Relaxed structures: Ti8Si5Ge3

Biaxial strain was applied to Ti8Si5Ge3 in the (001) plane. Positive strain is tensile. Indices refer to the conventional cell of the ordered crystal (Pm). The atoms and the rest of the lattice relaxed, so that the only stress is the imposed one.

Ti8Si5Ge3 (Pm), -1% biaxial strain in the (001) plane, relaxed in PBEsol (VASP):
{"group": "Pm", "cell": {"a": 8.302, "b": 3.571, "c": 8.761, "beta": 115.6}, "sites": [["Ge", "1a", 0.2503, 0, 0.3492], ["Ge", "1a", 0.7492, 0, 0.093], ["Ge", "1b", 0.7521, 0.5, 0.3597], ["Si", "1a", 0.2508, 0, 0.8516], ["Si", "1a", 0.753, 0, 0.6138], ["Si", "1b", 0.2451, 0.5, 0.0814], ["Si", "1b", 0.2535, 0.5, 0.6148], ["Si", "1b", 0.746, 0.5, 0.8341], ["Ti", "1a", 0.007, 0, 0.4821], ["Ti", "1a", 0.4945, 0, 0.219], ["Ti", "1a", 0.4969, 0, 0.7233], ["Ti", "1a", 0.9983, 0, 0.9723], ["Ti", "1b", 0.0013, 0.5, 0.225], ["Ti", "1b", 0.0024, 0.5, 0.7271], ["Ti", "1b", 0.499, 0.5, 0.9701], ["Ti", "1b", 0.5006, 0.5, 0.4775]]}

Ti8Si5Ge3 (Pm), +1% biaxial strain in the (001) plane, relaxed in PBEsol (VASP):
{"group": "Pm", "cell": {"a": 8.469, "b": 3.644, "c": 8.628, "beta": 117.08}, "sites": [["Ge", "1a", 0.2493, 0, 0.3482], ["Ge", "1a", 0.7495, 0, 0.0919], ["Ge", "1b", 0.7517, 0.5, 0.3592], ["Si", "1a", 0.2507, 0, 0.8504], ["Si", "1a", 0.7513, 0, 0.6117], ["Si", "1b", 0.2478, 0.5, 0.0859], ["Si", "1b", 0.252, 0.5, 0.6132], ["Si", "1b", 0.7475, 0.5, 0.8369], ["Ti", "1a", 0.0009, 0, 0.9733], ["Ti", "1a", 0.0061, 0, 0.4812], ["Ti", "1a", 0.496, 0, 0.2209], ["Ti", "1a", 0.4964, 0, 0.7227], ["Ti", "1b", 0.0006, 0.5, 0.2243], ["Ti", "1b", 0.0016, 0.5, 0.7269], ["Ti", "1b", 0.499, 0.5, 0.9716], ["Ti", "1b", 0.4994, 0.5, 0.4758]]}

Ti8Si5Ge3 (Pm), +2% biaxial strain in the (001) plane, relaxed in PBEsol (VASP):
{"group": "Pm", "cell": {"a": 8.505, "b": 3.68, "c": 8.553, "beta": 118.17}, "sites": [["Ge", "1a", 0.0918, 0, 0.7505], ["Ge", "1a", 0.3485, 0, 0.2488], ["Ge", "1b", 0.3583, 0.5, 0.7509], ["Si", "1a", 0.6102, 0, 0.7498], ["Si", "1a", 0.8505, 0, 0.2511], ["Si", "1b", 0.0881, 0.5, 0.2498], ["Si", "1b", 0.6115, 0.5, 0.2503], ["Si", "1b", 0.8383, 0.5, 0.7486], ["Ti", "1a", 0.2222, 0, 0.4966], ["Ti", "1a", 0.4802, 0, 0.0047], ["Ti", "1a", 0.7224, 0, 0.4957], ["Ti", "1a", 0.9734, 0, 0.0029], ["Ti", "1b", 0.2238, 0.5, 0.0009], ["Ti", "1b", 0.4751, 0.5, 0.4982], ["Ti", "1b", 0.7267, 0.5, 0.0012], ["Ti", "1b", 0.9728, 0.5, 0.4999]]}

Ti8Si5Ge3 (Pm), +2% biaxial strain in the (001) plane, other dimensions held, relaxed in PBEsol (VASP):
{"group": "Pm", "cell": {"a": 8.553, "b": 3.68, "c": 8.73, "beta": 116.75}, "sites": [["Ge", "1a", 0.2494, 0, 0.3482], ["Ge", "1a", 0.7495, 0, 0.0919], ["Ge", "1b", 0.7519, 0.5, 0.3596], ["Si", "1a", 0.2507, 0, 0.8505], ["Si", "1a", 0.7515, 0, 0.6125], ["Si", "1b", 0.2473, 0.5, 0.0847], ["Si", "1b", 0.2525, 0.5, 0.6143], ["Si", "1b", 0.7471, 0.5, 0.8361], ["Ti", "1a", 0.0006, 0, 0.9725], ["Ti", "1a", 0.0066, 0, 0.4816], ["Ti", "1a", 0.4955, 0, 0.2206], ["Ti", "1a", 0.4964, 0, 0.723], ["Ti", "1b", 0.0008, 0.5, 0.2239], ["Ti", "1b", 0.0017, 0.5, 0.7268], ["Ti", "1b", 0.4989, 0.5, 0.9715], ["Ti", "1b", 0.4994, 0.5, 0.4764]]}
